Relaxed structures: TaNb2

Films of TaNb2 with (001) faces were cut to different thicknesses. Each has the bulk's composition, and bare surfaces. Indices refer to the conventional cell of the ordered crystal (Fmmm). On the cubic axes of the simpler crystal in which Nb and Ta aren't told apart, (001) is of the type {110}. The in-plane lattice was held at the bulk's, and all atoms relaxed.

The (001) surface of TaNb2 (Fmmm), 7.0 Å film, relaxed in PBE (VASP):
3
Lattice="2.8717 -0.0002 0 -0.9661 2.7043 0 0 0 17.6803" pbc="T T F"
Nb 0 0 6.569
Ta 0.953 1.352 8.84
Nb 0 0 11.112

The (001) surface of TaNb2 (Fmmm), 14.0 Å film, relaxed in PBE (VASP):
6
Lattice="2.8717 -0.0002 0 -0.9661 2.7043 0 0 0 24.7001" pbc="T T F"
Nb 0 0 6.605
Ta 0.953 1.352 8.841
Nb 0 0 11.186
Nb 0.953 1.352 13.515
Ta 0 0 15.859
Nb 0.953 1.352 18.095

The (001) surface of TaNb2 (Fmmm), 21.1 Å film, relaxed in PBE (VASP):
9
Lattice="2.8717 -0.0002 0 -0.9661 2.7043 0 0 0 31.7199" pbc="T T F"
Nb 0 0 6.604
Ta 0.953 1.352 8.838
Nb 0 0 11.186
Nb 0.953 1.352 13.52
Ta 0 0 15.86
Nb 0.953 1.352 18.2
Nb 0 0 20.534
Ta 0.953 1.352 22.882
Nb 0 0 25.116
